Crystal record: Rb3NbSeSTe2 (Cm)

Rb3NbSeSTe2 was built from K3NbSe2Te2 (Fmm2) by replacing K by Rb, then replacing 50% of the Se by S in an ordered pattern.

Method
The geometry is from HSE06 (our DFT code, 420 eV cutoff) under symmetry constraints. Values from r2SCAN (our DFT code), the machine-learned potential PET-OMat-S and r2SCAN+rVV10 (our DFT code) follow a separate relaxation.

Computing times, on virtual CPUs of a shared AMD EPYC server
Method | k-points | One run
HSE06 (our DFT code) | 4×4×4 | 1.8 min on 2 CPUs
r2SCAN (our DFT code) | 4×4×4 | 1.7 min on 1 CPU
r2SCAN+rVV10 (our DFT code) | 4×4×4 | 50 s on 1 CPU
MS1 (VASP) | 4×4×4 | not given
HISS (our DFT code) | 2×2×2 | 50 s on 1 CPU
PET-OMat-S | n/a | under 1 s on 1 CPU
One run is the wall time to compute the 8-atom cell from scratch, at fixed geometry with those k-points, plus any analysis of its bands, orbitals and charges, which differs between methods. Semilocal runs correct the energies, forces and stresses of HISS (our DFT code) for a coarse k-mesh, and a single run's time leaves them out.

Spin-orbit coupling is left out of the properties listed below, though the crystal holds Te. The formation energy's elemental references include the S8 molecule.

Structure
The crystal is monoclinic (Cm). Its primitive cell in extended XYZ format, in Å:
8
Lattice="-0.0024 6.4574 4.4445 5.634 0 4.4417 5.6364 6.4574 -0.0028" pbc="T T T"
Rb 0.155 6.457 4.536
Rb 2.826 3.137 3.554
Rb 8.46 9.777 7.995
S 7.423 6.457 3.036
Se 3.69 6.457 2.944
Nb 5.616 6.457 4.336
Te 5.633 4.244 5.803
Te 5.633 8.671 5.803

Nb has 1 S at 2.23, 1 Se at 2.38 and 2 Te at 2.66 Å.

Stability
At 0 K, PBEsol in our DFT code finds no imaginary vibration at the zone centre.

Properties
Property | HSE06 | r2SCAN | PET-OMat-S | r2SCAN+rVV10
Band gap (eV) | 2.19 | 1.73 | n/a | 1.68
Formation energy (eV/atom) | −1.113 | −1.203 | −0.998 | −1.189
Volume per atom (Å³) | 40.44 | 39.80 | 41.28 | 38.20
Bulk modulus (GPa) | 12 | 13 | 12 | n/a
Harmonic-mean electron mass (m_e) | n/a | 1.059 | n/a | 1.028
Harmonic-mean hole mass (m_e) | n/a | 1.02 | n/a | 0.96
Shear modulus (GPa) | 5 | 5 | 5 | n/a

In HSE06 the gap is direct.